Relaxed structures: CrP

Films of CrP with (100) faces were cut to different thicknesses. Each has the bulk's composition, and bare surfaces. The in-plane lattice was held at the bulk's, and all atoms relaxed.

The (100) surface of CrP (Pnma), 5.3 Å film, relaxed in PBEsol (GPAW) (doubtful):
8
Lattice="3.0236 0 0 0 5.8986 0 0 0 17.5577" pbc="T T F"
P 2.268 2.589 6.567
Cr 0.756 1.056 7.528
Cr 2.268 4.827 7.528
P 0.756 3.325 8.323
P 2.268 0.375 9.235
Cr 0.756 1.878 10.029
Cr 2.268 4.005 10.03
P 0.756 5.539 10.991

The (100) surface of CrP (Pnma), 5.3 Å film, relaxed in PBE (CP2K) (doubtful):
8
Lattice="3.0732 0 0 0 5.9331 0 0 0 17.5577" pbc="T T F"
P 2.305 2.587 6.536
Cr 0.768 1.069 7.523
Cr 2.305 4.853 7.525
P 0.768 3.356 8.323
P 2.305 0.39 9.235
Cr 0.768 1.887 10.033
Cr 2.305 4.036 10.035
P 0.768 5.554 11.021

The (100) surface of CrP (Pnma), 7.9 Å film, relaxed in PBEsol (GPAW) (doubtful):
12
Lattice="3.0236 0 0 0 5.8986 0 0 0 20.1979" pbc="T T F"
P 2.268 2.578 6.588
Cr 0.756 1.063 7.521
Cr 2.268 4.76 7.507
P 0.756 3.293 8.367
P 2.268 0.381 9.164
Cr 0.756 1.835 10.131
Cr 2.268 4.064 10.067
P 0.756 5.517 11.034
P 2.268 2.605 11.831
Cr 0.756 1.139 12.69
Cr 2.268 4.835 12.677
P 0.756 3.32 13.609

The (100) surface of CrP (Pnma), 7.9 Å film, relaxed in PBE (CP2K) (doubtful):
12
Lattice="3.0732 0 0 0 5.9331 0 0 0 20.1979" pbc="T T F"
P 2.305 2.574 6.544
Cr 0.768 1.067 7.497
Cr 2.305 4.77 7.495
P 0.768 3.313 8.362
P 2.305 0.396 9.142
Cr 0.768 1.84 10.137
Cr 2.305 4.093 10.061
P 0.768 5.537 11.056
P 2.305 2.62 11.836
Cr 0.768 1.163 12.703
Cr 2.305 4.867 12.7
P 0.768 3.359 13.653

The (100) surface of CrP (Pnma), 10.6 Å film, relaxed in PBEsol (GPAW) (doubtful):
16
Lattice="3.0236 0 0 0 5.8986 0 0 0 22.8381" pbc="T T F"
P 2.268 2.583 6.585
Cr 0.756 1.067 7.523
Cr 2.268 4.767 7.514
P 0.756 3.3 8.37
P 2.268 0.395 9.167
Cr 2.268 4.091 10.044
Cr 0.756 1.855 10.127
P 0.756 5.536 11.055
P 2.268 2.587 11.783
Cr 2.268 4.805 12.711
Cr 0.756 1.141 12.794
P 0.756 3.345 13.671
P 2.268 0.351 14.468
Cr 0.756 1.817 15.324
Cr 2.268 4.016 15.315
P 0.756 5.532 16.253

The (100) surface of CrP (Pnma), 10.6 Å film, relaxed in PBE (CP2K) (doubtful):
16
Lattice="3.0732 0 0 0 5.9331 0 0 0 22.8381" pbc="T T F"
P 2.305 2.582 6.526
Cr 0.768 1.075 7.486
Cr 2.305 4.78 7.491
P 0.768 3.324 8.351
P 2.305 0.415 9.133
Cr 2.305 4.127 10.026
Cr 0.768 1.866 10.117
P 0.768 5.563 11.065
P 2.305 2.596 11.773
Cr 2.305 4.833 12.721
Cr 0.768 1.16 12.812
P 0.768 3.382 13.705
P 2.305 0.357 14.487
Cr 0.768 1.814 15.347
Cr 2.305 4.042 15.352
P 0.768 5.549 16.312
